Relaxed structures: PbTe

Films of PbTe with (001) faces were cut to different thicknesses. Each has the bulk's composition, and bare surfaces. The in-plane lattice was held at the bulk's, and all atoms relaxed.

The (001) surface of PbTe (Fm-3m), 9.7 Å film, relaxed in r2SCAN (VASP):
6
Lattice="4.6215 0 0 0 4.6215 0 0 0 19.4361" pbc="T T F"
Te 4.416 0 6.493
Pb 2.106 2.311 6.604
Pb 4.416 0 9.718
Te 2.106 2.311 9.718
Pb 2.106 2.311 12.832
Te 4.416 0 12.943

The (001) surface of PbTe (Fm-3m), 9.7 Å film, relaxed in LDA (CP2K):
6
Lattice="4.4924 0 0 0 4.4924 0 0 0 19.4361" pbc="T T F"
Te 4.293 0 6.583
Pb 2.047 2.246 6.686
Pb 4.293 0 9.718
Te 2.047 2.246 9.718
Pb 2.047 2.246 12.75
Te 4.293 0 12.853

The (001) surface of PbTe (Fm-3m), 12.9 Å film, relaxed in r2SCAN (VASP):
8
Lattice="4.6215 0 0 0 4.6215 0 0 0 22.6542" pbc="T T F"
Te 4.416 0 6.395
Pb 2.106 2.311 6.618
Pb 4.416 0 9.476
Te 2.106 2.311 9.666
Te 4.416 0 12.988
Pb 2.106 2.311 13.178
Pb 4.416 0 16.036
Te 2.106 2.311 16.259

The (001) surface of PbTe (Fm-3m), 12.9 Å film, relaxed in LDA (CP2K):
8
Lattice="4.4924 0 0 0 4.4924 0 0 0 22.6542" pbc="T T F"
Te 4.293 0 6.515
Pb 2.047 2.246 6.786
Pb 4.293 0 9.531
Te 2.047 2.246 9.768
Te 4.293 0 12.886
Pb 2.047 2.246 13.123
Pb 4.293 0 15.868
Te 2.047 2.246 16.139

The (001) surface of PbTe (Fm-3m), 16.1 Å film, relaxed in r2SCAN (VASP):
10
Lattice="4.6215 0 0 0 4.6215 0 0 0 25.8723" pbc="T T F"
Te 4.416 0 6.422
Pb 2.106 2.311 6.579
Pb 4.416 0 9.566
Te 2.106 2.311 9.653
Te 4.416 0 12.936
Pb 2.106 2.311 12.936
Te 2.106 2.311 16.219
Pb 4.416 0 16.307
Pb 2.106 2.311 19.293
Te 4.416 0 19.45

The (001) surface of PbTe (Fm-3m), 16.1 Å film, relaxed in LDA (CP2K):
10
Lattice="4.4924 0 0 0 4.4924 0 0 0 25.8723" pbc="T T F"
Te 4.293 0 6.594
Pb 2.047 2.246 6.763
Pb 4.293 0 9.663
Te 2.047 2.246 9.761
Te 4.293 0 12.936
Pb 2.047 2.246 12.936
Te 2.047 2.246 16.111
Pb 4.293 0 16.209
Pb 2.047 2.246 19.109
Te 4.293 0 19.278

The (001) surface of PbTe (Fm-3m), 19.3 Å film, relaxed in r2SCAN (VASP):
12
Lattice="4.6215 0 0 0 4.6215 0 0 0 29.0903" pbc="T T F"
Te 4.416 0 6.352
Pb 2.106 2.311 6.552
Pb 4.416 0 9.456
Te 2.106 2.311 9.61
Te 4.416 0 12.907
Pb 2.106 2.311 13.025
Pb 4.416 0 16.066
Te 2.106 2.311 16.183
Te 4.416 0 19.48
Pb 2.106 2.311 19.635
Pb 4.416 0 22.538
Te 2.106 2.311 22.738

The (001) surface of PbTe (Fm-3m), 19.3 Å film, relaxed in PBEsol (GPAW):
12
Lattice="4.5452 0 0 0 4.5452 0 0 0 29.0903" pbc="T T F"
Te 4.343 0 6.485
Pb 2.071 2.273 6.699
Pb 4.343 0 9.572
Te 2.071 2.273 9.737
Te 4.343 0 12.908
Pb 2.071 2.273 13.038
Pb 4.343 0 16.053
Te 2.071 2.273 16.182
Te 4.343 0 19.353
Pb 2.071 2.273 19.518
Pb 4.343 0 22.391
Te 2.071 2.273 22.605

The (001) surface of PbTe (Fm-3m), 19.3 Å film, relaxed in LDA (CP2K):
12
Lattice="4.4924 0 0 0 4.4924 0 0 0 29.0903" pbc="T T F"
Te 4.293 0 6.572
Pb 2.047 2.246 6.807
Pb 4.293 0 9.608
Te 2.047 2.246 9.795
Te 4.293 0 12.925
Pb 2.047 2.246 13.075
Pb 4.293 0 16.015
Te 2.047 2.246 16.165
Te 4.293 0 19.295
Pb 2.047 2.246 19.482
Pb 4.293 0 22.283
Te 2.047 2.246 22.518
